Relaxed structures: HfO2

In HfO2, one Hf atom in 8 was replaced by Ca or Sn. All runs used one cell of 24 atoms, in which the atoms and the lattice relaxed.

HfO2 (Pca21), relaxed in r2SCAN+rVV10:
{"group": "Pca2_1", "cell": {"a": 5.231, "b": 5.018, "c": 5.044}, "sites": [["Hf", "4a", 0.0326, 0.2325, 0.9992], ["O", "4a", 0.1314, 0.4278, 0.3627], ["O", "4a", 0.2343, 0.9595, 0.7493]]}

HfO2 (Pca21), relaxed in HISS:
{"group": "Pca2_1", "cell": {"a": 5.228, "b": 5.025, "c": 5.05}, "sites": [["Hf", "4a", 0.0323, 0.2332, 0.0018], ["O", "4a", 0.1345, 0.4308, 0.3591], ["O", "4a", 0.233, 0.9623, 0.7504]]}

Ca substituting for Hf in HfO2 (Pca21), 1 in 8, spin-polarized, relaxed in HSE06:
24
Lattice="-0.0273 5.1324 5.1461 0.0401 -5.1862 5.1991 5.2157 -5.1933 0.0334" pbc="T T T"
O 3.921 -5.134 1.412
O 1.428 -0.263 1.41
O 3.497 -2.377 1.782
Hf 2.494 -4.006 2.576
Hf 5.049 -6.402 2.65
O 3.86 -4.897 3.939
O 1.17 -0.211 3.927
O 3.748 0.035 3.857
O 4.438 -7.317 4.337
O 2.143 -2.829 4.278
O 4.414 -2.3 4.483
O 1.847 2.141 4.526
Hf 2.799 -6.401 5.178
Ca 0.162 -3.934 5.233
Hf 2.717 -1.141 5.226
Hf 0.145 1.157 5.206
O 3.993 -5.044 6.52
O 1.311 -0.192 6.454
O 3.151 -2.401 6.948
O 0.654 2.19 7.049
O 0.946 -2.802 7.155
Hf 5.046 -6.326 7.814
Hf 2.471 -4.127 7.844
O 1.332 -0.353 9.002

Ca substituting for Hf in HfO2 (Pca21), 1 in 8, spin-polarized, relaxed in PBEsol:
24
Lattice="0.0167 5.0886 5.115 0.0161 -5.1454 5.1712 5.187 -5.1165 0.0451" pbc="T T T"
O 3.884 -5.05 1.425
O 1.43 -0.267 1.396
O 3.439 -2.315 1.799
Hf 5.015 -6.298 2.613
Hf 2.429 -3.969 2.589
O 3.732 0.067 3.845
O 3.821 -4.81 3.95
O 1.157 -0.19 3.898
O 4.387 -7.235 4.319
O 1.994 -2.808 4.272
O 4.559 -2.205 4.477
O 1.937 2.152 4.489
Hf 2.772 -6.276 5.163
Ca 0.13 -3.907 5.217
Hf 2.744 -1.181 5.167
Hf 0.155 1.163 5.163
O 1.343 -0.221 6.42
O 3.987 -4.976 6.486
O 3.286 -2.383 6.899
O 0.703 2.177 6.983
O 0.856 -2.838 7.166
Hf 5.05 -6.282 7.804
Hf 2.45 -4.054 7.776
O 1.36 -0.342 8.956

Ca substituting for Hf in HfO2 (Pca21), 1 in 8, spin-polarized, relaxed in r2SCAN:
24
Lattice="-0.0019 5.1174 5.1352 0.0255 -5.18 5.1971 5.2032 -5.1624 0.0433" pbc="T T T"
O 3.907 -5.111 1.426
O 1.435 -0.268 1.405
O 3.479 -2.358 1.799
Hf 5.037 -6.363 2.648
Hf 2.465 -3.993 2.587
O 1.163 -0.199 3.916
O 3.744 0.052 3.858
O 3.834 -4.849 3.956
O 4.416 -7.285 4.339
O 2.051 -2.815 4.277
O 4.499 -2.257 4.487
O 1.887 2.148 4.526
Hf 2.787 -6.358 5.182
Ca 0.141 -3.929 5.238
Hf 2.733 -1.158 5.204
Hf 0.149 1.159 5.193
O 1.333 -0.209 6.445
O 3.994 -5.027 6.518
O 3.21 -2.411 6.926
O 0.67 2.183 7.031
O 0.91 -2.826 7.173
Hf 5.053 -6.32 7.824
Hf 2.463 -4.111 7.824
O 1.348 -0.361 8.992

Ca substituting for Hf in HfO2 (Pca21), 1 in 8, spin-polarized, relaxed in r2SCAN+rVV10:
24
Lattice="-0.0031 5.108 5.1242 0.0263 -5.1647 5.1802 5.19 -5.1512 0.0402" pbc="T T T"
O 3.893 -5.09 1.414
O 1.426 -0.271 1.397
O 3.463 -2.346 1.796
Hf 5.022 -6.347 2.632
Hf 2.456 -3.985 2.572
O 3.741 0.061 3.846
O 3.829 -4.836 3.937
O 1.167 -0.203 3.903
O 4.42 -7.262 4.333
O 2.046 -2.815 4.271
O 4.484 -2.245 4.479
O 1.889 2.137 4.521
Hf 2.782 -6.344 5.166
Ca 0.144 -3.921 5.219
Hf 2.726 -1.148 5.186
Hf 0.149 1.16 5.174
O 1.322 -0.211 6.426
O 3.978 -5.005 6.494
O 3.2 -2.391 6.916
O 0.666 2.176 7.018
O 0.9 -2.822 7.155
Hf 5.037 -6.301 7.797
Hf 2.457 -4.096 7.799
O 1.348 -0.359 8.966

Ca substituting for Hf in HfO2 (Pca21), 1 in 8, spin-polarized, relaxed in HISS:
24
Lattice="-0.0679 5.0758 5.1033 0.0716 -5.1839 5.2104 5.2744 -5.1998 0.0558" pbc="T T T"
O 3.969 -5.131 1.434
O 1.437 -0.265 1.396
O 3.532 -2.384 1.811
Hf 5.088 -6.432 2.646
Hf 2.524 -3.983 2.634
O 3.75 -0.042 3.832
O 1.18 -0.251 3.905
O 3.925 -4.87 3.96
O 4.462 -7.313 4.345
O 2.126 -2.869 4.302
O 4.557 -2.32 4.478
O 1.84 2.094 4.491
Hf 2.838 -6.385 5.19
Ca 0.18 -3.924 5.206
Hf 2.704 -1.225 5.228
Hf 0.179 1.07 5.189
O 1.301 -0.267 6.431
O 4.041 -5.065 6.517
O 3.193 -2.441 6.937
O 0.657 2.128 6.992
O 0.904 -2.859 7.175
Hf 5.091 -6.326 7.79
Hf 2.526 -4.147 7.852
O 1.331 -0.428 8.97

Sn substituting for Hf in HfO2 (Pca21), 1 in 8, relaxed in HSE06:
24
Lattice="0.0399 5.0528 5.0951 0.0258 -5.0006 5.0432 5.2667 -5.0194 0.0081" pbc="T T T"
O 4.101 -4.815 1.22
O 1.452 -0.165 1.301
O 3.367 -2.161 1.823
Hf 5.125 -6.188 2.545
Hf 2.473 -3.836 2.541
O 3.834 -4.876 3.776
O 1.197 -0.155 3.828
O 3.791 0.137 3.782
O 4.575 -7.228 4.337
O 1.958 -2.819 4.337
O 4.569 -2.177 4.354
O 1.954 2.215 4.357
Hf 2.834 -6.197 5.083
Sn 0.263 -3.78 5.14
Hf 2.835 -1.145 5.095
Hf 0.211 1.206 5.087
O 4.105 -4.799 6.32
O 1.486 -0.144 6.373
O 0.768 -2.789 6.896
O 3.415 -2.119 6.896
O 0.779 2.221 6.873
Hf 5.129 -6.126 7.635
Hf 2.527 -3.805 7.62
O 1.205 -0.092 8.913

Sn substituting for Hf in HfO2 (Pca21), 1 in 8, relaxed in PBEsol:
24
Lattice="0.0145 5.0357 5.0692 0.0125 -4.9972 5.0309 5.2407 -5.0154 -0.0051" pbc="T T T"
O 4.04 -4.804 1.229
O 1.411 -0.188 1.282
O 3.318 -2.14 1.824
Hf 5.092 -6.186 2.511
Hf 2.45 -3.842 2.509
O 3.842 -4.838 3.764
O 1.219 -0.183 3.798
O 4.552 -7.171 4.334
O 1.942 -2.845 4.326
O 4.541 -2.156 4.343
O 1.939 2.174 4.355
Hf 2.803 -6.178 5.039
Hf 2.801 -1.148 5.049
Hf 0.186 1.183 5.04
Sn 0.217 -3.8 5.093
O 4.037 -4.783 6.296
O 1.425 -0.175 6.327
O 0.721 -2.819 6.898
O 3.344 -2.108 6.876
O 0.719 2.179 6.862
Hf 5.079 -6.133 7.572
Hf 2.487 -3.815 7.573
O 3.826 -4.817 8.812
O 1.218 -0.15 8.857

Sn substituting for Hf in HfO2 (Pca21), 1 in 8, relaxed in r2SCAN:
24
Lattice="0.0245 5.0473 5.0874 0.0168 -5.0038 5.0441 5.2609 -5.0215 -0.0003" pbc="T T T"
O 4.076 -4.812 1.225
O 1.432 -0.175 1.286
O 3.341 -2.151 1.828
Hf 5.114 -6.194 2.529
Hf 2.465 -3.842 2.527
O 3.841 -4.858 3.774
O 1.208 -0.172 3.813
O 4.57 -7.205 4.344
O 1.95 -2.837 4.342
O 4.561 -2.168 4.356
O 1.948 2.194 4.363
Hf 2.819 -6.193 5.065
Sn 0.237 -3.799 5.12
Hf 2.819 -1.147 5.075
Hf 0.194 1.193 5.068
O 4.075 -4.795 6.314
O 1.456 -0.161 6.353
O 0.738 -2.809 6.906
O 3.376 -2.117 6.896
O 0.743 2.2 6.879
Hf 5.11 -6.138 7.61
Hf 2.508 -3.814 7.604
O 3.826 -4.839 8.83
O 1.21 -0.126 8.891

Sn substituting for Hf in HfO2 (Pca21), 1 in 8, relaxed in r2SCAN+rVV10:
24
Lattice="0.0149 5.0323 5.0677 0.0119 -4.9947 5.0304 5.2396 -5.012 -0.0048" pbc="T T T"
O 4.039 -4.794 1.221
O 1.404 -0.186 1.269
O 3.311 -2.133 1.834
Hf 5.089 -6.181 2.511
Hf 2.451 -3.839 2.511
O 3.843 -4.834 3.758
O 1.222 -0.187 3.789
O 4.557 -7.17 4.342
O 1.941 -2.85 4.34
O 4.545 -2.151 4.349
O 1.942 2.169 4.359
Hf 2.801 -6.175 5.038
Hf 2.802 -1.146 5.047
Hf 0.186 1.182 5.04
Sn 0.217 -3.802 5.09
O 4.034 -4.779 6.288
O 1.423 -0.176 6.319
O 0.714 -2.824 6.896
O 3.338 -2.104 6.881
O 0.716 2.175 6.867
Hf 5.081 -6.131 7.571
Hf 2.486 -3.814 7.57
O 3.832 -4.808 8.806
O 1.218 -0.15 8.85

Sn substituting for Hf in HfO2 (Pca21), 1 in 8, relaxed in HISS:
24
Lattice="0.0435 5.0401 5.0823 0.0279 -4.9866 5.0291 5.2493 -5.0052 0.0104" pbc="T T T"
O 4.09 -4.796 1.211
O 1.444 -0.163 1.295
O 3.358 -2.154 1.822
Hf 5.108 -6.168 2.541
Hf 2.466 -3.825 2.539
O 3.824 -4.865 3.764
O 1.197 -0.155 3.818
O 3.78 0.135 3.768
O 4.564 -7.216 4.329
O 1.952 -2.813 4.333
O 4.556 -2.17 4.345
O 1.949 2.211 4.344
Hf 2.827 -6.181 5.074
Sn 0.266 -3.767 5.129
Hf 2.83 -1.14 5.085
Hf 0.216 1.204 5.078
O 4.091 -4.786 6.301
O 1.482 -0.142 6.357
O 0.77 -2.783 6.871
O 3.411 -2.11 6.88
O 0.785 2.217 6.855
Hf 5.117 -6.108 7.62
Hf 2.522 -3.794 7.599
O 1.202 -0.083 8.892
